Relaxed structures: Pb6S5Se

In Pb6S5Se, every Pb atom was replaced by Sn or Hg. Each began in the structure of Pb6S5Se, and the atoms and the lattice relaxed within its symmetry.

Pb6S5Se (C2/m), relaxed in r2SCAN:
{"group": "C2/m", "cell": {"a": 7.358, "b": 12.752, "c": 7.359, "beta": 109.5}, "sites": [["Pb", "4i", 0.2457, 0.5, 0.2549], ["Pb", "8j", 0.246, 0.3303, 0.7479], ["S", "2d", 0, 0.5, 0.5], ["S", "4g", 0, 0.3321, 0], ["S", "4h", 0, 0.1641, 0.5], ["Se", "2a", 0, 0, 0]]}

Pb6S5Se (C2/m), relaxed in PBEsol0:
{"group": "C2/m", "cell": {"a": 7.265, "b": 12.593, "c": 7.266, "beta": 109.51}, "sites": [["Pb", "4i", 0.2456, 0.5, 0.2549], ["Pb", "8j", 0.2459, 0.3302, 0.7478], ["S", "2d", 0, 0.5, 0.5], ["S", "4g", 0, 0.332, 0], ["S", "4h", 0, 0.1638, 0.5], ["Se", "2a", 0, 0, 0]]}

Sn6S5Se (C2/m), unstable to distortion according to a learned potential, relaxed in r2SCAN:
{"group": "C2/m", "cell": {"a": 7.149, "b": 12.462, "c": 7.163, "beta": 109.64}, "sites": [["S", "2d", 0, 0.5, 0.5], ["S", "4g", 0, 0.327, 0], ["S", "4h", 0, 0.1595, 0.5], ["Se", "2a", 0, 0, 0], ["Sn", "4i", 0.2484, 0.5, 0.2625], ["Sn", "8j", 0.246, 0.3302, 0.7512]]}

Sn6S5Se (C2/m), unstable to distortion according to a learned potential, relaxed in PBEsol:
{"group": "C2/m", "cell": {"a": 7.074, "b": 12.264, "c": 7.076, "beta": 109.53}, "sites": [["S", "2d", 0, 0.5, 0.5], ["S", "4g", 0, 0.3316, 0], ["S", "4h", 0, 0.163, 0.5], ["Se", "2a", 0, 0, 0], ["Sn", "4i", 0.2452, 0.5, 0.2553], ["Sn", "8j", 0.2455, 0.33, 0.7474]]}

Sn6S5Se (C2/m), unstable to distortion according to a learned potential, relaxed in PBEsol0:
{"group": "C2/m", "cell": {"a": 7.065, "b": 12.31, "c": 7.085, "beta": 109.66}, "sites": [["S", "2d", 0, 0.5, 0.5], ["S", "4g", 0, 0.3283, 0], ["S", "4h", 0, 0.1603, 0.5], ["Se", "2a", 0, 0, 0], ["Sn", "4i", 0.2471, 0.5, 0.26], ["Sn", "8j", 0.2457, 0.3301, 0.7499]]}

Sn6S5Se (C2/m), unstable to distortion according to a learned potential, relaxed in HSE06:
{"group": "C2/m", "cell": {"a": 7.147, "b": 12.47, "c": 7.166, "beta": 109.64}, "sites": [["S", "2d", 0, 0.5, 0.5], ["S", "4g", 0, 0.3261, 0], ["S", "4h", 0, 0.1589, 0.5], ["Se", "2a", 0, 0, 0], ["Sn", "4i", 0.2491, 0.5, 0.2642], ["Sn", "8j", 0.2461, 0.3302, 0.752]]}

Hg6S5Se (C2/m), unstable to distortion according to a learned potential, relaxed in r2SCAN:
{"group": "C2/m", "cell": {"a": 6.82, "b": 11.785, "c": 6.808, "beta": 109.65}, "sites": [["Hg", "4i", 0.2426, 0.5, 0.2526], ["Hg", "8j", 0.2449, 0.3295, 0.7471], ["S", "2d", 0, 0.5, 0.5], ["S", "4g", 0, 0.3339, 0], ["S", "4h", 0, 0.168, 0.5], ["Se", "2a", 0, 0, 0]]}

Hg6S5Se (C2/m), unstable to distortion according to a learned potential, relaxed in PBEsol:
{"group": "C2/m", "cell": {"a": 6.722, "b": 11.657, "c": 6.726, "beta": 109.53}, "sites": [["Hg", "4i", 0.2432, 0.5, 0.2531], ["Hg", "8j", 0.2451, 0.3295, 0.747], ["S", "2d", 0, 0.5, 0.5], ["S", "4g", 0, 0.3336, 0], ["S", "4h", 0, 0.1674, 0.5], ["Se", "2a", 0, 0, 0]]}

Hg6S5Se (C2/m), unstable to distortion according to a learned potential, relaxed in HSE06:
{"group": "C2/m", "cell": {"a": 6.799, "b": 11.772, "c": 6.793, "beta": 109.57}, "sites": [["Hg", "4i", 0.2419, 0.5, 0.2524], ["Hg", "8j", 0.2445, 0.3293, 0.747], ["S", "2d", 0, 0.5, 0.5], ["S", "4g", 0, 0.3341, 0], ["S", "4h", 0, 0.1683, 0.5], ["Se", "2a", 0, 0, 0]]}

Sn6S5Se (C2/m), held on the lattice of Pb6S5Se, relaxed in r2SCAN:
{"group": "C2/m", "cell": {"a": 7.358, "b": 12.752, "c": 7.36, "beta": 109.5}, "sites": [["S", "2d", 0, 0.5, 0.5], ["S", "4g", 0, 0.3133, 0], ["S", "4h", 0, 0.1511, 0.5], ["Se", "2a", 0, 0, 0], ["Sn", "4i", 0.2425, 0, 0.7122], ["Sn", "8j", 0.2495, 0.332, 0.7644]]}

Sn6S5Se (C2/m), held on the lattice of Pb6S5Se, relaxed in PBEsol:
{"group": "C2/m", "cell": {"a": 7.27, "b": 12.598, "c": 7.272, "beta": 109.5}, "sites": [["S", "2d", 0, 0.5, 0.5], ["S", "4g", 0, 0.3268, 0], ["S", "4h", 0, 0.16, 0.5], ["Se", "2a", 0, 0, 0], ["Sn", "4i", 0.2496, 0, 0.734], ["Sn", "8j", 0.2462, 0.3301, 0.7529]]}

Sn6S5Se (C2/m), held on the lattice of Pb6S5Se, relaxed in HSE06:
{"group": "C2/m", "cell": {"a": 7.351, "b": 12.74, "c": 7.353, "beta": 109.5}, "sites": [["S", "2d", 0, 0.5, 0.5], ["S", "4g", 0, 0.3137, 0], ["S", "4h", 0, 0.1514, 0.5], ["Se", "2a", 0, 0, 0], ["Sn", "4i", 0.2422, 0, 0.712], ["Sn", "8j", 0.25, 0.1681, 0.2355]]}
